Computed properties of Co5Si (P-62m)

This crystal was derived from Ni5Si (P-62m) by replacing Ni by Co.

How was it computed?
The geometry is from PBEsol (VASP, 450 eV cutoff) under symmetry constraints. Single-point runs followed with r2SCAN (GPAW) and MVS (VASP). Values from the machine-learned potential PET-OMat-S follow a separate relaxation.

Computing times, on virtual CPUs of a shared AMD EPYC server
Method | k-points | One run
PBEsol (VASP) | 10×10×9 | not given
r2SCAN (GPAW) | 10×10×9 | 3.4 min on 8 CPUs
MVS (VASP) | 10×10×9 | not given
RPA@PBEsol (VASP) | n/a | not given
PET-OMat-S | n/a | under 1 s on 1 CPU
PBEsol+DMFT (w2dynamics) | 14×16×16 | not given
One run is the wall time to compute the 6-atom cell from scratch, at fixed geometry with those k-points, plus any analysis of its bands, orbitals and charges, which differs between methods. The RPA's time for a cell covers about twenty starts of its program, on the primitive cell and several k-meshes, which count as one run. DMFT's k-points and times are for primitive cells, which can have fewer atoms, and one run covers its bands and all the iterations of its loop.

MVS is the meta-GGA “made very simple”, a forerunner of SCAN. The density of states is a broadened average over interpolated bands, and can be 20% or more from the value at the Fermi level itself. Bulk Co5Si was computed with parallel spins. At its relaxed geometry under PBEsol, the lower of two antiparallel starts ends about 45 meV per magnetic atom higher, and no other order was tried.

Where are the atoms?
The crystal is hexagonal, P-62m (No. 189), with a = 4.241 Å, c = 3.962 Å. Its sites are Si 1a (0, 0, 0); Co 2c (1/3, 2/3, 0), 3g (0, 0.3331, 1/2).

What does the calculation predict?
Property | Method and value
Formation energy (eV/atom) | PBEsol gives −0.216, PET-OMat-S gives −0.184
Spin moment per atom (μB) | PBEsol gives 1.00, r2SCAN gives 1.33, MVS gives 1.36
Volume per atom (Å³) | PBEsol gives 10.28, PET-OMat-S gives 10.74
Bulk modulus (GPa) | PET-OMat-S gives 188
Density of states at E_F (states/eV per atom) | PBEsol gives 1.33, r2SCAN gives 0.96, MVS gives 0.96

It has no band gap in PBEsol, and the states at the Fermi level are mainly Co d. In Quantum ESPRESSO, PBEsol gives a spin moment per atom of 1.10 μB. Dynamical mean-field theory (PBEsol+DMFT in w2dynamics; U = 7.3 eV and J = 0.88 eV on Co d) describes the paramagnet at 600 K. Such results depend on U and J. The paramagnet is a Fermi liquid. It has a mass enhancement of 1.8 and no large unscreened d moment.

What is known of its stability?
At 0 K, PET-OMat-S finds no imaginary vibration in a supercell of 48 atoms. The RPA's numerical error is about 5 meV per atom in a crystal with a clear gap and 15 in one without (40 in a magnetic metal), or at times three times that, so it doesn't resolve smaller differences. Its formation energies count from magnetic elements whose own energies can be 0.1 to 0.2 eV per atom off. In RPA@PBEsol (VASP), at the PBEsol geometry and so with some strain energy, this crystal's formation energy from the elements is −0.086 eV/atom.